Relaxed structures: SnPtS2Se2

Sheets with different numbers of (100) layers were taken from layered SnPtS2Se2, stacked as in the bulk. Indices refer to the conventional cell of the ordered crystal (Cm). Each sheet stands free in vacuum, and its atoms and in-plane lattice relaxed.

SnPtS2Se2 (Cm), relaxed in HSE06+D3 (VASP):
{"group": "Cm", "cell": {"a": 13.307, "b": 3.667, "c": 6.331, "beta": 117.61}, "sites": [["Pt", "2a", 0.4973, 0, 0.1642], ["S", "2a", 0.3812, 0, 0.7391], ["S", "2a", 0.3892, 0.5, 0.2046], ["Se", "2a", 0.1156, 0, 0.1321], ["Se", "2a", 0.1235, 0.5, 0.6012], ["Sn", "2a", 0.4932, 0.5, 0.6587]]}

SnPtS2Se2 (Cm), relaxed in rVV10 (our DFT code):
{"group": "Cm", "cell": {"a": 12.908, "b": 3.775, "c": 6.527, "beta": 119.29}, "sites": [["Pt", "2a", 0.4973, 0, 0.164], ["S", "2a", 0.3733, 0, 0.7337], ["S", "2a", 0.38, 0.5, 0.1959], ["Se", "2a", 0.1249, 0, 0.1403], ["Se", "2a", 0.1315, 0.5, 0.6076], ["Sn", "2a", 0.4929, 0.5, 0.6584]]}

SnPtS2Se2 (Cm), relaxed in r2SCAN+D3(BJ) (our DFT code):
{"group": "Cm", "cell": {"a": 13.12, "b": 3.682, "c": 6.365, "beta": 118.21}, "sites": [["Pt", "2a", 0.4976, 0, 0.1644], ["S", "2a", 0.3781, 0, 0.7363], ["S", "2a", 0.3855, 0.5, 0.201], ["Se", "2a", 0.1193, 0, 0.1349], ["Se", "2a", 0.1263, 0.5, 0.6046], ["Sn", "2a", 0.4931, 0.5, 0.6587]]}

A sheet of SnPtS2Se2 (Cm), 1 layer, relaxed in HSE06+D3 (VASP):
6
Lattice="6.3173 0 0 0 3.6625 0 0 0 15.9072" pbc="T T F"
S 0.911 1.831 6.51
S 4.347 0 6.624
Sn 2.113 0 7.835
Pt 5.264 1.831 7.901
Se 6.199 0 9.293
Se 3.277 1.831 9.395

A sheet of SnPtS2Se2 (Cm), 1 layer, relaxed in rVV10 (our DFT code):
6
Lattice="6.475 0 0 0 3.7456 0 0 0 15.9072" pbc="T T F"
S 0.924 1.873 6.47
S 4.46 0 6.589
Sn 2.165 0 7.83
Pt 5.396 1.873 7.903
Se 6.356 0 9.333
Se 3.362 1.873 9.434

A sheet of SnPtS2Se2 (Cm), 1 layer, relaxed in r2SCAN+D3(BJ) (our DFT code):
6
Lattice="6.3454 0 0 0 3.675 0 0 0 15.9072" pbc="T T F"
S 0.914 1.837 6.497
S 4.366 0 6.612
Sn 2.121 0 7.835
Pt 5.287 1.837 7.905
Se 6.233 0 9.305
Se 3.288 1.837 9.405

A sheet of SnPtS2Se2 (Cm), 2 layers, relaxed in HSE06+D3 (VASP):
12
Lattice="6.3229 0 0 0 3.664 0 0 0 21.5328" pbc="T T F"
S 0.89 1.832 6.357
S 4.338 0 6.475
Sn 2.096 0 7.676
Pt 5.25 1.832 7.755
Se 6.192 0 9.144
Se 3.255 1.832 9.231
S 4.002 0 12.299
S 1.109 1.832 12.398
Sn 5.202 1.832 13.619
Pt 2.032 0 13.674
Se 2.962 1.832 15.068
Se 0.047 0 15.174

A sheet of SnPtS2Se2 (Cm), 2 layers, relaxed in rVV10 (our DFT code):
12
Lattice="6.5014 0 0 0 3.759 0 0 0 21.5328" pbc="T T F"
S 0.87 1.879 6.462
S 4.447 0 6.592
Sn 2.125 0 7.799
Pt 5.37 1.879 7.914
Se 6.354 0 9.337
Se 3.314 1.879 9.402
S 4.14 0 12.123
S 1.163 1.879 12.207
Pt 2.119 0 13.519
Sn 5.378 1.879 13.487
Se 3.064 1.879 14.957
Se 0.088 0 15.071

A sheet of SnPtS2Se2 (Cm), 2 layers, relaxed in r2SCAN+D3(BJ) (our DFT code):
12
Lattice="6.3543 0 0 0 3.6779 0 0 0 21.5328" pbc="T T F"
S 0.88 1.839 6.402
S 4.35 0 6.522
Sn 2.094 0 7.729
Pt 5.264 1.839 7.819
Se 6.22 0 9.218
Se 3.254 1.839 9.293
S 4.033 0 12.232
S 1.124 1.839 12.324
Pt 2.055 0 13.617
Sn 5.24 1.839 13.565
Se 2.992 1.839 15.022
Se 0.056 0 15.126

A sheet of SnPtS2Se2 (Cm), 4 layers, relaxed in HSE06+D3 (VASP):
24
Lattice="6.3256 0 0 0 3.6652 0 0 0 32.784" pbc="T T F"
S 0.924 1.833 6.04
S 4.374 0 6.157
Sn 2.131 0 7.357
Pt 5.286 1.833 7.436
Se 6.228 0 8.825
Se 3.29 1.833 8.911
S 3.988 0 11.996
S 1.102 1.833 12.097
Sn 5.191 1.833 13.308
Pt 2.019 0 13.375
Se 2.956 1.833 14.767
Se 0.027 0 14.856
S 0.723 1.833 17.926
S 4.163 0 18.026
Sn 1.926 0 19.238
Pt 5.08 1.833 19.304
Se 6.016 0 20.696
Se 3.088 1.833 20.786
S 3.782 0 23.871
S 0.888 1.833 23.969
Pt 1.811 0 25.244
Sn 4.982 1.833 25.189
Se 2.741 1.833 26.637
Se 6.15 0 26.743

A sheet of SnPtS2Se2 (Cm), 4 layers, relaxed in rVV10 (our DFT code):
24
Lattice="6.5142 0 0 0 3.7651 0 0 0 32.784" pbc="T T F"
S 0.825 1.883 6.443
S 4.411 0 6.573
Sn 2.083 0 7.776
Pt 5.335 1.883 7.891
Se 6.321 0 9.312
Se 3.276 1.883 9.375
S 4.063 0 12.1
S 1.103 1.883 12.192
Sn 5.311 1.883 13.442
Pt 2.047 0 13.513
Se 3.015 1.883 14.948
Se 6.511 0 15.021
S 4.323 0 17.846
S 0.769 1.883 17.758
Sn 2.019 0 19.098
Pt 5.268 1.883 19.169
Se 6.235 0 20.603
Se 3.218 1.883 20.678
S 3.998 0 23.404
S 1.015 1.883 23.482
Pt 1.973 0 24.793
Sn 5.239 1.883 24.764
Se 2.919 1.883 26.228
Se 6.454 0 26.342

A sheet of SnPtS2Se2 (Cm), 4 layers, relaxed in r2SCAN+D3(BJ) (our DFT code):
24
Lattice="6.3601 0 0 0 3.683 0 0 0 32.784" pbc="T T F"
S 0.914 1.841 6.331
S 4.39 0 6.45
Sn 2.13 0 7.654
Pt 5.303 1.841 7.745
Se 6.26 0 9.143
Se 3.29 1.841 9.214
S 4.025 0 12.09
S 1.127 1.841 12.183
Sn 5.236 1.841 13.408
Pt 2.049 0 13.481
Se 2.995 1.841 14.885
Se 0.039 0 14.958
S 0.708 1.841 17.82
S 4.17 0 17.91
Sn 1.919 0 19.137
Pt 5.091 1.841 19.208
Se 6.037 0 20.612
Se 3.082 1.841 20.687
S 3.814 0 23.563
S 0.901 1.841 23.651
Pt 1.833 0 24.942
Sn 5.021 1.841 24.892
Se 2.769 1.841 26.345
Se 6.193 0 26.449
